Relaxed structures: Mg4Zn3O7

The amount of N in Mg4Zn3O7 was varied, by putting it in place of one O atom (site 4 of 7) in cells of 70, 28 and 14 atoms. In each cell the atoms and the lattice relaxed.

Mg4Zn3O7 (Imm2), relaxed in r2SCAN:
{"group": "Imm2", "cell": {"a": 2.996, "b": 4.23, "c": 20.949}, "sites": [["Mg", "2a", 0, 0, 0.1433], ["Mg", "2a", 0, 0, 0.2857], ["Mg", "2a", 0, 0, 0.428], ["Mg", "2a", 0, 0, 0.8572], ["O", "2b", 0, 0.5, 0.143], ["O", "2b", 0, 0.5, 0.2876], ["O", "2b", 0, 0.5, 0.427], ["O", "2b", 0, 0.5, 0.5729], ["O", "2b", 0, 0.5, 0.7146], ["O", "2b", 0, 0.5, 0.8569], ["O", "2b", 0, 0.5, 0.9981], ["Zn", "2a", 0, 0, 0.5709], ["Zn", "2a", 0, 0, 0.7151], ["Zn", "2a", 0, 0, 0.9998]]}

Mg4Zn3O7 (Imm2), relaxed in PBEsol:
{"group": "Imm2", "cell": {"a": 3.0, "b": 4.235, "c": 20.954}, "sites": [["Mg", "2a", 0, 0, 0.1432], ["Mg", "2a", 0, 0, 0.2856], ["Mg", "2a", 0, 0, 0.4283], ["Mg", "2a", 0, 0, 0.8573], ["O", "2b", 0, 0.5, 0.143], ["O", "2b", 0, 0.5, 0.2874], ["O", "2b", 0, 0.5, 0.4271], ["O", "2b", 0, 0.5, 0.5726], ["O", "2b", 0, 0.5, 0.7145], ["O", "2b", 0, 0.5, 0.857], ["O", "2b", 0, 0.5, 0.9984], ["Zn", "2a", 0, 0, 0.5709], ["Zn", "2a", 0, 0, 0.715], ["Zn", "2a", 0, 0, 0.9999]]}

Mg4Zn3O7 (Imm2), relaxed in r2SCAN+D3(BJ)-ATM:
{"group": "Imm2", "cell": {"a": 2.988, "b": 4.218, "c": 20.892}, "sites": [["Mg", "2a", 0, 0, 0.1433], ["Mg", "2a", 0, 0, 0.2857], ["Mg", "2a", 0, 0, 0.428], ["Mg", "2a", 0, 0, 0.8572], ["O", "2b", 0, 0.5, 0.143], ["O", "2b", 0, 0.5, 0.2876], ["O", "2b", 0, 0.5, 0.4269], ["O", "2b", 0, 0.5, 0.5729], ["O", "2b", 0, 0.5, 0.7147], ["O", "2b", 0, 0.5, 0.8569], ["O", "2b", 0, 0.5, 0.998], ["Zn", "2a", 0, 0, 0.5709], ["Zn", "2a", 0, 0, 0.7151], ["Zn", "2a", 0, 0, 0.9998]]}

Mg4Zn3O7 (Imm2), relaxed in HSE06:
{"group": "Imm2", "cell": {"a": 2.997, "b": 4.231, "c": 20.958}, "sites": [["Mg", "2a", 0, 0, 0.1434], ["Mg", "2a", 0, 0, 0.2858], ["Mg", "2a", 0, 0, 0.4279], ["Mg", "2a", 0, 0, 0.8572], ["O", "2b", 0, 0.5, 0.143], ["O", "2b", 0, 0.5, 0.2876], ["O", "2b", 0, 0.5, 0.4269], ["O", "2b", 0, 0.5, 0.573], ["O", "2b", 0, 0.5, 0.7147], ["O", "2b", 0, 0.5, 0.8569], ["O", "2b", 0, 0.5, 0.9979], ["Zn", "2a", 0, 0, 0.571], ["Zn", "2a", 0, 0, 0.7151], ["Zn", "2a", 0, 0, 0.9996]]}

Mg4Zn3O7 (Imm2), relaxed in LC-ωPBE:
{"group": "Imm2", "cell": {"a": 2.987, "b": 4.221, "c": 20.885}, "sites": [["Mg", "2a", 0, 0, 0.1431], ["Mg", "2a", 0, 0, 0.2857], ["Mg", "2a", 0, 0, 0.4282], ["Mg", "2a", 0, 0, 0.8572], ["O", "2b", 0, 0.5, 0.1429], ["O", "2b", 0, 0.5, 0.2871], ["O", "2b", 0, 0.5, 0.4274], ["O", "2b", 0, 0.5, 0.5725], ["O", "2b", 0, 0.5, 0.7145], ["O", "2b", 0, 0.5, 0.857], ["O", "2b", 0, 0.5, 0.9985], ["Zn", "2a", 0, 0, 0.571], ["Zn", "2a", 0, 0, 0.7149], ["Zn", "2a", 0, 0, 0.9998]]}

N substituting for O (site 4 of 7) in Mg4Zn3O7 (Imm2), 2.86% N, spin-polarized, relaxed in r2SCAN:
70
Lattice="6.0038 -4.2191 0 3.0026 8.4393 0 4.5032 2.1101 10.4936" pbc="T T T"
O 6.006 -2.106 0.04
Zn 3.003 -0.002 0.005
Zn 6.004 0 0.003
O 3.002 2.11 0.027
O 6.002 2.107 0.04
Zn 3.002 4.222 0.005
Zn 6.006 4.22 0.012
Zn 9.005 4.22 0.012
O 3.005 6.325 0.043
O 6.002 6.334 0.043
Mg 4.503 -2.109 1.513
O 1.497 -0.001 1.532
O 4.503 -0.002 1.531
O 7.505 0.003 1.531
Mg 1.503 2.111 1.508
Mg 4.502 2.109 1.508
Mg 7.505 2.11 1.513
O 4.507 4.221 1.532
O 7.505 4.22 1.544
Mg 4.503 6.33 1.515
O 6.002 -2.108 3.002
Mg 3 0.007 2.992
Mg 6.004 0 2.991
O 3.002 2.11 2.966
O 6.006 2.109 3.002
O 9.007 2.11 3.004
Mg 3.004 4.213 2.992
Mg 6.008 4.219 2.996
Mg 9.003 4.221 2.996
O 6.003 6.33 3.004
Mg 7.501 -2.109 4.495
O 4.499 -0.003 4.456
O 7.509 0.004 4.456
Mg 4.507 2.109 4.495
Mg 7.511 2.107 4.498
O 4.508 4.228 4.46
O 7.505 4.22 4.463
O 10.502 4.213 4.46
Mg 4.503 6.33 4.497
Mg 7.5 6.333 4.498
Zn 6.004 0 5.98
Zn 9.006 -0.028 5.978
N 3.002 2.11 5.995
O 6.043 2.105 5.988
O 9.014 2.081 5.989
Zn 6.007 4.211 5.979
Zn 9.004 4.229 5.979
O 8.967 6.335 5.988
O 5.997 6.359 5.989
Zn 6.005 8.468 5.978
O 7.509 0.002 7.497
Mg 4.506 2.11 7.488
Mg 7.511 2.108 7.482
Mg 10.507 2.11 7.483
O 4.511 4.225 7.492
O 7.505 4.22 7.488
O 10.5 4.215 7.492
Mg 7.5 6.332 7.482
Mg 10.504 6.33 7.488
O 7.502 8.439 7.497
Zn 9.008 -0.004 9.007
O 6.007 2.107 8.961
O 9.008 2.111 8.96
Zn 6.008 4.22 9.006
Zn 9.003 4.22 9.006
Zn 12.007 4.225 9.007
O 6.003 6.329 8.96
O 9.003 6.333 8.961
O 12.009 6.33 9.011
Zn 9.007 8.44 9.013

N substituting for O (site 4 of 7) in Mg4Zn3O7 (Imm2), 2.86% N, spin-polarized, relaxed in PBEsol:
70
Lattice="6.0142 -4.2186 0 3.0077 8.438 0 4.5109 2.1097 10.5006" pbc="T T T"
O 6.016 -2.105 0.033
Zn 3.008 -0.002 0.004
Zn 6.014 0 0.001
O 3.007 2.11 0.017
O 6.013 2.106 0.033
Zn 3.006 4.222 0.004
Zn 6.015 4.219 0.01
Zn 9.021 4.22 0.01
O 3.011 6.324 0.036
O 6.012 6.333 0.036
Mg 4.511 -2.109 1.509
O 1.5 0 1.529
O 4.51 -0.002 1.527
O 7.518 0.002 1.527
Mg 1.505 2.111 1.504
Mg 4.51 2.109 1.504
Mg 7.518 2.11 1.509
O 4.515 4.219 1.529
O 7.518 4.219 1.543
Mg 4.511 6.329 1.512
O 6.012 -2.108 3.002
Mg 3.005 0.007 2.994
Mg 6.014 0 2.991
O 3.007 2.11 2.965
O 6.016 2.109 3.002
O 9.023 2.109 3.004
Mg 3.009 4.212 2.994
Mg 6.019 4.217 2.997
Mg 9.018 4.221 2.997
O 6.014 6.33 3.004
Mg 7.517 -2.107 4.505
O 4.51 -0.004 4.457
O 7.519 0.004 4.457
Mg 4.512 2.108 4.505
Mg 7.525 2.103 4.505
O 4.523 4.229 4.465
O 7.518 4.219 4.473
O 10.514 4.209 4.465
Mg 4.511 6.329 4.506
Mg 7.512 6.336 4.505
Zn 9.022 -0.056 5.984
Zn 6.014 0 5.981
N 3.007 2.11 6.004
O 6.054 2.103 5.995
O 9.029 2.063 5.996
Zn 6.016 4.211 5.982
Zn 9.02 4.228 5.982
O 8.982 6.335 5.995
O 6.007 6.376 5.996
Zn 6.015 8.495 5.984
O 7.517 0.002 7.511
Mg 4.512 2.109 7.492
Mg 7.524 2.105 7.488
Mg 10.525 2.11 7.489
O 4.528 4.227 7.501
O 7.518 4.219 7.486
O 10.509 4.212 7.501
Mg 7.512 6.334 7.488
Mg 10.525 6.33 7.492
O 7.52 8.437 7.511
Zn 9.023 -0.005 9.013
O 6.018 2.107 8.973
O 9.023 2.111 8.971
Zn 6.018 4.219 9.012
Zn 9.018 4.22 9.012
Zn 12.028 4.225 9.013
O 6.013 6.328 8.971
O 9.018 6.331 8.973
O 12.029 6.329 9.025
Zn 9.022 8.438 9.02

N substituting for O (site 4 of 7) in Mg4Zn3O7 (Imm2), 2.86% N, spin-polarized, relaxed in r2SCAN+D3(BJ)-ATM:
70
Lattice="5.9873 -4.2077 0 2.9943 8.4164 0 4.4908 2.1043 10.4649" pbc="T T T"
O 5.99 -2.1 0.041
Zn 2.995 -0.001 0.005
Zn 5.988 0 0.004
O 2.994 2.104 0.028
O 5.985 2.101 0.041
Zn 2.993 4.21 0.005
Zn 5.989 4.209 0.012
Zn 8.98 4.208 0.012
O 2.996 6.308 0.043
O 5.986 6.317 0.043
Mg 4.49 -2.103 1.509
O 1.493 -0.001 1.528
O 4.491 -0.002 1.527
O 7.484 0.003 1.527
Mg 1.498 2.105 1.505
Mg 4.489 2.103 1.505
Mg 7.485 2.104 1.509
O 4.495 4.209 1.528
O 7.485 4.209 1.54
Mg 4.491 6.312 1.511
O 5.986 -2.102 2.994
Mg 2.992 0.007 2.984
Mg 5.988 0 2.984
O 2.994 2.104 2.959
O 5.989 2.103 2.994
O 8.982 2.104 2.996
Mg 2.996 4.202 2.984
Mg 5.991 4.207 2.988
Mg 8.979 4.21 2.988
O 5.987 6.313 2.996
O 4.487 -0.003 4.443
O 7.488 0.004 4.443
O 4.496 4.216 4.448
O 10.473 4.201 4.448
Mg 7.481 -2.103 4.483
Mg 4.494 2.103 4.483
Mg 7.49 2.101 4.485
O 7.485 4.209 4.45
Mg 4.491 6.312 4.485
Mg 7.479 6.316 4.485
Zn 5.988 0 5.962
Zn 8.982 -0.029 5.963
N 2.994 2.104 5.979
O 6.026 2.1 5.972
O 8.989 2.076 5.972
Zn 5.991 4.2 5.962
Zn 8.979 4.217 5.962
O 5.98 6.342 5.972
O 8.943 6.317 5.972
Zn 5.987 8.446 5.963
O 7.488 0.002 7.477
Mg 4.494 2.104 7.468
Mg 7.49 2.102 7.461
Mg 10.478 2.105 7.462
O 4.498 4.214 7.471
O 7.485 4.209 7.467
O 10.472 4.203 7.471
Mg 7.479 6.315 7.461
Mg 10.475 6.313 7.468
O 7.481 8.415 7.477
O 5.991 2.101 8.937
O 8.983 2.105 8.935
O 5.986 6.312 8.935
O 8.978 6.316 8.937
Zn 8.982 -0.005 8.984
Zn 5.99 4.208 8.981
Zn 8.979 4.209 8.981
Zn 11.974 4.214 8.984
O 11.975 6.313 8.985
Zn 8.982 8.417 8.987

N substituting for O (site 4 of 7) in Mg4Zn3O7 (Imm2), 2.86% N, spin-polarized, relaxed in HSE06:
70
Lattice="6.0016 -4.2278 0 3.002 8.4574 0 4.5018 2.1148 10.4934" pbc="T T T"
O 6.004 -2.11 0.043
Zn 3.002 -0.001 0.007
Zn 6.002 0.001 0.006
O 3.001 2.115 0.032
O 6 2.111 0.043
Zn 3.001 4.23 0.007
Zn 6.004 4.229 0.014
Zn 9.002 4.23 0.014
O 3.003 6.338 0.045
O 6.001 6.348 0.045
Mg 4.501 -2.113 1.515
O 1.497 -0.001 1.533
O 4.502 -0.002 1.533
O 7.502 0.003 1.533
Mg 1.503 2.115 1.51
Mg 4.5 2.114 1.51
Mg 7.503 2.114 1.515
O 4.506 4.23 1.533
O 7.503 4.229 1.545
Mg 4.502 6.343 1.516
O 6.001 -2.112 3.003
Mg 3 0.008 2.993
Mg 6.002 0.001 2.993
O 3.001 2.115 2.967
O 6.003 2.113 3.003
O 9.004 2.115 3.004
Mg 3.002 4.221 2.993
Mg 6.005 4.229 2.996
Mg 9.001 4.23 2.996
O 6.002 6.344 3.004
Mg 7.497 -2.113 4.49
O 4.496 -0.002 4.459
O 7.509 0.004 4.459
Mg 4.507 2.114 4.49
Mg 7.507 2.117 4.494
O 4.502 4.235 4.46
O 7.503 4.229 4.458
O 10.504 4.224 4.46
Mg 4.502 6.343 4.491
Mg 7.499 6.342 4.494
Zn 6.002 0.001 5.979
Zn 9.004 0.018 5.978
N 3.001 2.115 5.992
O 6.041 2.112 5.987
O 9.012 2.106 5.987
Zn 6.004 4.218 5.978
Zn 9.002 4.241 5.978
O 8.965 6.347 5.987
O 5.995 6.353 5.987
Zn 6.002 8.441 5.978
O 7.51 0.002 7.49
Mg 4.507 2.115 7.49
Mg 7.507 2.117 7.483
Mg 10.504 2.116 7.486
O 4.502 4.233 7.488
O 7.503 4.229 7.492
O 10.504 4.226 7.488
Mg 7.5 6.342 7.483
Mg 10.499 6.344 7.49
O 7.496 8.457 7.49
Zn 9.004 -0.005 9.006
O 6.005 2.111 8.96
O 9.004 2.115 8.959
Zn 6.005 4.229 9.006
Zn 9.001 4.229 9.006
Zn 12.004 4.236 9.006
O 6.002 6.344 8.959
O 9.002 6.348 8.96
O 12.005 6.344 9.009
Zn 9.004 8.458 9.011

N substituting for O (site 4 of 7) in Mg4Zn3O7 (Imm2), 2.86% N, spin-polarized, relaxed in LC-ωPBE:
70
Lattice="5.9808 -4.2222 0 2.9918 8.4464 0 4.4863 2.1121 10.4519" pbc="T T T"
O 5.983 -2.107 0.029
Zn 2.992 0 0.003
Zn 5.981 0.001 0.004
O 2.991 2.112 0.021
O 5.979 2.109 0.029
Zn 2.99 4.224 0.003
Zn 5.983 4.224 0.01
Zn 8.971 4.224 0.01
O 2.993 6.33 0.031
O 5.981 6.34 0.031
Mg 4.486 -2.11 1.5
O 1.492 -0.001 1.517
O 4.487 -0.002 1.518
O 7.476 0.003 1.518
Mg 1.498 2.113 1.495
Mg 4.484 2.111 1.495
Mg 7.477 2.112 1.5
O 4.49 4.225 1.517
O 7.477 4.224 1.528
Mg 4.487 6.335 1.5
O 5.98 -2.109 2.989
Mg 2.99 0.008 2.981
Mg 5.981 0.001 2.983
O 2.991 2.112 2.956
O 5.982 2.111 2.989
O 8.973 2.112 2.99
Mg 2.992 4.216 2.981
Mg 5.983 4.224 2.984
Mg 8.972 4.224 2.984
O 5.981 6.336 2.99
O 7.477 4.224 4.449
Mg 7.47 -2.11 4.475
O 4.479 -0.003 4.454
O 7.484 0.004 4.454
Mg 4.492 2.112 4.475
Mg 7.48 2.116 4.479
O 4.483 4.229 4.454
O 10.472 4.219 4.454
Mg 4.487 6.335 4.475
Mg 7.475 6.332 4.479
Zn 5.981 0.001 5.96
Zn 8.973 0.042 5.959
N 2.991 2.112 5.972
O 6.017 2.11 5.968
O 8.98 2.113 5.967
Zn 5.983 4.211 5.96
Zn 8.972 4.237 5.96
O 5.975 6.335 5.967
O 8.937 6.338 5.968
Zn 5.981 8.406 5.959
O 7.486 0.003 7.459
Mg 4.492 2.112 7.467
Mg 7.48 2.116 7.461
Mg 10.468 2.113 7.465
O 4.481 4.228 7.457
O 7.477 4.224 7.467
O 10.473 4.22 7.457
Mg 7.475 6.332 7.461
Mg 10.462 6.336 7.467
O 7.468 8.445 7.459
O 5.983 2.109 8.935
O 8.973 2.113 8.934
O 5.981 6.335 8.934
O 8.971 6.339 8.935
Zn 8.972 -0.005 8.969
Zn 5.982 4.224 8.969
Zn 8.972 4.224 8.969
Zn 11.963 4.231 8.969
O 11.964 6.336 8.979
Zn 8.973 8.447 8.971

N substituting for O (site 4 of 7) in Mg4Zn3O7 (Imm2), 7.14% N, spin-polarized, relaxed in r2SCAN:
28
Lattice="3.0091 4.206 0 3.0133 -4.2089 0 -1.5046 -2.103 -10.5201" pbc="T T T"
O 1.508 -4.208 -10.491
Zn 1.507 -2.105 -10.51
O 1.506 -0.001 -10.48
Zn 1.505 2.103 -10.51
Mg 3.012 -4.207 -9.005
O 0.001 -2.104 -8.987
O 3.012 -2.105 -8.976
Mg 3.012 -0.003 -9.005
O 1.508 -4.208 -7.545
Mg 1.507 -2.108 -7.524
Mg 4.517 -2.102 -7.524
O 1.506 -0.001 -7.512
O 0.001 -2.104 -6.051
O 3.012 -2.105 -6.045
Mg -0.001 -0.002 -6.012
Mg 3.012 0 -6.012
Zn 1.505 -2.114 -4.527
Zn 4.519 -2.096 -4.527
O 1.506 -0.001 -4.516
N 4.517 -0.002 -4.511
O 3.012 -2.105 -3.013
Mg 0 -0.002 -3.018
Mg 3.012 0 -3.018
O 3.01 2.102 -3.005
Zn 1.507 -2.108 -1.485
Zn 4.518 -2.103 -1.485
O 1.506 -0.001 -1.537
O 4.517 -0.002 -1.493

N substituting for O (site 4 of 7) in Mg4Zn3O7 (Imm2), 7.14% N, spin-polarized, relaxed in PBEsol:
28
Lattice="3.0104 4.2049 0 3.0115 -4.2056 0 -1.5052 -2.1024 -10.5514" pbc="T T T"
O 1.506 -4.205 -10.528
Zn 1.505 -2.103 -10.539
O 1.505 0 -10.517
Zn 1.506 2.103 -10.539
Mg 3.01 -4.204 -9.039
O 0 -2.103 -9.02
O 3.011 -2.103 -9.009
Mg 3.012 -0.002 -9.039
O 1.506 -4.205 -7.573
Mg 1.506 -2.106 -7.548
Mg 4.516 -2.1 -7.548
O 1.505 0 -7.54
O 0 -2.103 -6.077
O 3.011 -2.103 -6.073
Mg -0.001 0 -6.037
Mg 3.011 0 -6.037
Zn 1.506 -2.153 -4.543
Zn 4.517 -2.053 -4.543
O 1.505 0 -4.526
N 4.516 -0.001 -4.52
O 3.011 -2.103 -3.003
Mg 0 0 -3.014
Mg 3.011 0 -3.014
O 3.011 2.102 -2.999
Zn 1.506 -2.106 -1.488
Zn 4.517 -2.1 -1.488
O 1.505 0 -1.533
O 4.516 -0.001 -1.49

N substituting for O (site 4 of 7) in Mg4Zn3O7 (Imm2), 7.14% N, spin-polarized, relaxed in r2SCAN+D3(BJ)-ATM:
28
Lattice="3.0008 4.1944 0 3.0046 -4.1971 0 -1.5004 -2.0972 -10.4908" pbc="T T T"
O 1.503 -4.196 -10.46
Zn 1.502 -2.099 -10.48
Zn 1.5 2.097 -10.48
O 1.501 -0.001 -10.45
Mg 3.004 -4.195 -8.98
O 0.001 -2.098 -8.961
O 3.004 -2.099 -8.951
Mg 3.004 -0.003 -8.98
O 1.503 -4.196 -7.524
Mg 1.503 -2.102 -7.502
Mg 4.505 -2.096 -7.502
O 1.501 -0.001 -7.491
O 0.001 -2.098 -6.035
O 3.004 -2.099 -6.029
Mg 0 -0.001 -5.996
Mg 3.003 0 -5.996
Zn 1.501 -2.11 -4.515
Zn 4.506 -2.089 -4.515
O 1.501 -0.001 -4.504
N 4.504 -0.002 -4.499
O 3.004 -2.099 -3.004
Mg 0 -0.001 -3.009
Mg 3.003 0 -3.009
O 3.002 2.097 -2.997
Zn 1.502 -2.102 -1.481
Zn 4.505 -2.097 -1.481
O 1.501 -0.001 -1.534
O 4.504 -0.002 -1.49

N substituting for O (site 4 of 7) in Mg4Zn3O7 (Imm2), 7.14% N, spin-polarized, relaxed in HSE06:
28
Lattice="3.0043 4.2246 0 3.0116 -4.2298 0 -1.5021 -2.1123 -10.5137" pbc="T T T"
O 1.508 -4.229 -10.482
Zn 1.506 -2.115 -10.5
O 1.504 -0.001 -10.47
Zn 1.502 2.112 -10.5
Mg 3.011 -4.228 -8.999
O 0.002 -2.114 -8.981
O 3.01 -2.116 -8.969
Mg 3.009 -0.004 -8.999
O 1.508 -4.229 -7.541
Mg 1.506 -2.119 -7.518
Mg 4.513 -2.113 -7.518
O 1.504 -0.001 -7.507
O 0.002 -2.114 -6.048
O 3.01 -2.116 -6.039
Mg -0.002 -0.003 -6.017
Mg 3.01 0 -6.017
Zn 1.503 -2.083 -4.524
O 1.504 -0.001 -4.516
N 4.512 -0.004 -4.51
Zn 1.505 2.081 -4.524
O 3.01 -2.116 -3.019
Mg -0.002 -0.003 -3.008
Mg 3.01 0.001 -3.008
O 3.006 2.111 -3.007
Zn 1.506 -2.118 -1.484
Zn 4.513 -2.114 -1.484
O 1.504 -0.001 -1.537
O 4.512 -0.004 -1.492

N substituting for O (site 4 of 7) in Mg4Zn3O7 (Imm2), 7.14% N, spin-polarized, relaxed in LC-ωPBE:
28
Lattice="2.9902 4.2244 0 3.0008 -4.232 0 -1.4951 -2.1122 -10.4659" pbc="T T T"
Zn 1.5 -2.116 -10.457
Zn 1.495 2.112 -10.457
O 1.503 -4.23 -10.447
O 1.498 -0.002 -10.435
Mg 3 -4.231 -8.968
Mg 2.996 -0.005 -8.968
O 0.003 -2.114 -8.948
O 2.998 -2.118 -8.937
O 1.503 -4.23 -7.506
Mg 1.501 -2.121 -7.482
Mg 4.495 -2.115 -7.482
O 1.498 -0.002 -7.474
O 0.003 -2.114 -6.007
O 2.998 -2.118 -5.997
Mg -0.002 -0.004 -5.991
Mg 2.998 0 -5.991
Zn 1.496 -2.065 -4.498
O 1.498 -0.002 -4.491
N 4.493 -0.006 -4.487
Zn 1.499 2.061 -4.498
O 2.998 -2.118 -3.01
Mg -0.002 -0.004 -2.985
Mg 2.998 0.001 -2.985
O 2.993 2.11 -2.994
Zn 1.501 -2.12 -1.481
Zn 4.495 -2.116 -1.481
O 1.498 -0.002 -1.52
O 4.493 -0.006 -1.478

N substituting for O (site 4 of 7) in Mg4Zn3O7 (Imm2), 14.3% N, spin-polarized, relaxed in r2SCAN:
14
Lattice="-3.0003 0 0 0 4.1839 0 1.5002 -2.0919 -10.6672" pbc="T T T"
O -1.5 0 -10.628
Zn -1.5 2.092 -10.639
Mg 0 0 -9.143
O 0 2.092 -9.112
O -1.5 0 -7.665
Mg -1.5 2.092 -7.643
Mg 0 0 -6.156
O 0 2.092 -6.171
N -1.5 0 -4.575
Zn -1.5 2.092 -4.595
Mg 0 0 -3.002
O 0 2.092 -3.007
O -1.5 0 -1.506
Zn -1.5 2.092 -1.495

N substituting for O (site 4 of 7) in Mg4Zn3O7 (Imm2), 14.3% N, spin-polarized, relaxed in PBEsol:
14
Lattice="-2.998 0 0 0 4.185 0 1.499 -2.0925 -10.6737" pbc="T T T"
O -1.499 0 -10.644
Zn -1.499 2.093 -10.648
Mg 0 0 -9.151
O 0 2.093 -9.121
O -1.499 0 -7.672
Mg -1.499 2.093 -7.648
O 0 2.093 -6.172
Mg 0 0 -6.15
N -1.499 0 -4.575
Zn -1.499 2.093 -4.6
Mg 0 0 -3.009
O 0 2.093 -3.003
O -1.499 0 -1.503
Zn -1.499 2.093 -1.496

N substituting for O (site 4 of 7) in Mg4Zn3O7 (Imm2), 14.3% N, spin-polarized, relaxed in r2SCAN+D3(BJ)-ATM:
14
Lattice="-2.9913 0 0 0 4.1736 0 1.4956 -2.0868 -10.6356" pbc="T T T"
O -1.496 0 -10.596
Zn -1.496 2.087 -10.607
Mg 0 0 -9.115
O 0 2.087 -9.084
O -1.496 0 -7.642
Mg -1.496 2.087 -7.62
O 0 2.087 -6.153
Mg 0 0 -6.137
N -1.496 0 -4.562
Zn -1.496 2.087 -4.582
Mg 0 0 -2.994
O 0 2.087 -3
O -1.496 0 -1.503
Zn -1.496 2.087 -1.491
